Crystal record: In3BP4 (Pmmm)

In3BP4 was derived from In3AlSb4 (Pmmm; itself made from InSb by substitution) by replacing Sb by P, then replacing Al by B.

VASP relaxed the cell in PBEsol, with PBE PAW potentials (B, P, In_d), a 520 eV cutoff, Gaussian smearing of 0.1 eV.

Computing times, on virtual CPUs of a shared server
Method | k-points | One run
PBEsol (VASP) | 11×11×4 | 3.1 min on 4 CPUs
One run is the wall time to compute the 8-atom cell from scratch, at fixed geometry with those k-points, plus any analysis of its bands, orbitals and charges, which differs between methods.

The cell's proportions changed by 45% as it relaxed. A machine-learned potential finds that this structure, once disturbed, distorts and gains at least 367 meV per atom. The density of states is a broadened average over interpolated bands, and can be 20% or more from the value at the Fermi level itself. The formation energy's elemental references include orthorhombic P.

The crystal is orthorhombic (Pmmm). Its primitive cell in extended XYZ format, in Å:
8
Lattice="3.0421 0 0 0 4.586 0 0 0 10.8413" pbc="T T T"
B 0 0 0
In 0 2.293 2.856
In 0 0 5.421
In 0 2.293 7.986
P 1.521 0 1.354
P 1.521 2.293 5.421
P 1.521 0 9.487
P 1.521 2.293 0

Property | PBEsol
Formation energy (eV/atom) | 0.435
Volume per atom (Å³) | 18.91
Density of states at E_F (states/eV per atom) | 0.45

It has no band gap in PBEsol, and the states at the Fermi level are mainly P p and In p. Local-orbital RPBE in the program SIESTA disagrees on the volume per atom, giving 22.22 Å³. The tight-binding model GFN1-xTB has no result, as it relaxes the crystal to another structure. The machine-learned potential PET-MAD-S 1.6 has no result, as it relaxes the crystal to another structure.

In PBEsol it is unstable against its elements.